Relaxed structures: GeSi2N4

Shear strain was applied to GeSi2N4 between [001] and [010]. The strain is the decrease of the right angle between them, in hundredths of a radian. Indices refer to the conventional cell of the ordered crystal (Pm). On the hexagonal axes of the simpler crystal in which Si and Ge aren't told apart, [001] is of the type <11-20> and [010] is of the type <0001>. Only the atoms relaxed in the strained cells.

GeSi2N4 (Pm), +1.12% shear strain between [001] and [010], relaxed in PBEsol (VASP):
14
Lattice="-3.8297 -0.0214 -6.7265 0.0166 2.9652 0 7.7718 0.0435 -0.0033" pbc="T T T"
N -1.416 2.948 -6.619
Ge -1.376 1.464 -5.586
Si 1.704 1.499 -5.173
N 2.558 2.978 -4.729
N 0.1 1.488 -4.508
N 4.942 1.496 -4.443
Si 4.145 2.982 -3.973
Ge -0.197 1.485 -2.703
N 3.937 2.985 -2.243
N -1.076 0.006 -2.121
N 1.528 1.493 -2.068
Si 2.326 2.972 -1.614
Si 5.266 0.04 -1.14
N 5.296 1.523 -0.188

GeSi2N4 (Pm), +2.25% shear strain between [001] and [010], relaxed in PBEsol (VASP):
14
Lattice="-3.8297 -0.0431 -6.7265 0.0334 2.9652 0 7.7718 0.0874 -0.0033" pbc="T T T"
N -1.4 2.93 -6.62
Ge -1.368 1.445 -5.586
Si 1.712 1.515 -5.172
N 2.574 2.991 -4.729
N 0.107 1.494 -4.509
N 4.95 1.51 -4.443
Si 4.161 2.999 -3.973
Ge -0.189 1.487 -2.703
N 3.955 3.006 -2.242
N -1.076 0.011 -2.121
N 1.537 1.504 -2.069
Si 2.343 2.979 -1.615
Si 5.267 0.081 -1.14
N 5.305 1.563 -0.188

GeSi2N4 (Pm), +3.38% shear strain between [001] and [010], relaxed in PBEsol (VASP):
14
Lattice="-3.8297 -0.0647 -6.7265 0.0502 2.9652 0 7.7718 0.1312 -0.0033" pbc="T T T"
N -1.385 2.912 -6.62
Ge -1.36 1.427 -5.587
Si 1.72 1.531 -5.171
N 2.591 3.003 -4.728
N 0.114 1.499 -4.509
N 4.958 1.524 -4.444
Si 4.178 3.016 -3.973
Ge -0.18 1.489 -2.703
N 3.973 3.026 -2.242
N -1.075 0.017 -2.12
N 1.546 1.515 -2.07
Si 2.36 2.987 -1.615
Si 5.268 0.121 -1.139
N 5.314 1.604 -0.187
